Computed properties of Eu2SnSeTe2 (Immm)

Eu2SnSeTe2 was built from Pb2SnSeTe2 (Immm; itself made from PbTe by substitution) by replacing Pb by Eu.

PBEsol: plane-wave DFT (VASP), gave the structure
HSE06: hybrid DFT (VASP), at the PBEsol geometry
PET-OMat-S: machine-learned potential, relaxed for itself

Computing times, on virtual CPUs of a shared Intel Xeon server
Method | k-points | One run
PBEsol (VASP) | 8×8×8 | 5.1 min on 12 CPUs
r2SCAN (VASP) | 8×8×8 | 12 min on 8 CPUs
HSE06 (VASP) | 5×5×5 | 1.7 h on 16 CPUs
PET-OMat-S | n/a | under 1 s on 1 CPU
One run is the wall time to compute the 6-atom cell from scratch, at fixed geometry with those k-points, plus any analysis of its bands, orbitals and charges, which differs between methods.

Spin-orbit coupling is left out of the properties listed below, though the crystal holds Te. PBEsol: Without U the 4f levels lie too near the Fermi level. HSE06: An open 4f shell can settle in one of several states. The spins were started parallel, and another order may lie lower.

Orthorhombic, Immm (No. 71), with a = 4.376 Å, b = 6.303 Å, c = 13.374 Å
Se 2c (0, 0, 1/2)
Sn 2b (1/2, 0, 0)
Te 4i (0, 0, 0.1697)
Eu 4j (0, 1/2, 0.1540)

Eu has 2 Se at 3.01 and 4 Te at 3.16 to 3.22 Å; Sn has 2 Se at 3.15 and 4 Te at 3.15 Å.

At 0 K, PET-OMat-S finds it unstable, with imaginary vibration at the zone centre (down to 54i cm⁻¹).

Property | PBEsol | HSE06 | PET-OMat-S
Band gap (eV) | 0.00 | 0.91 | n/a
Formation energy (eV/atom) | −1.283 | n/a | −1.300
Spin moment per atom (μB) | 2.32 | 2.33 | n/a
Volume per atom (Å³) | 30.74 | n/a | 33.03
Bulk modulus (GPa) | n/a | n/a | 38

It has no band gap in PBEsol.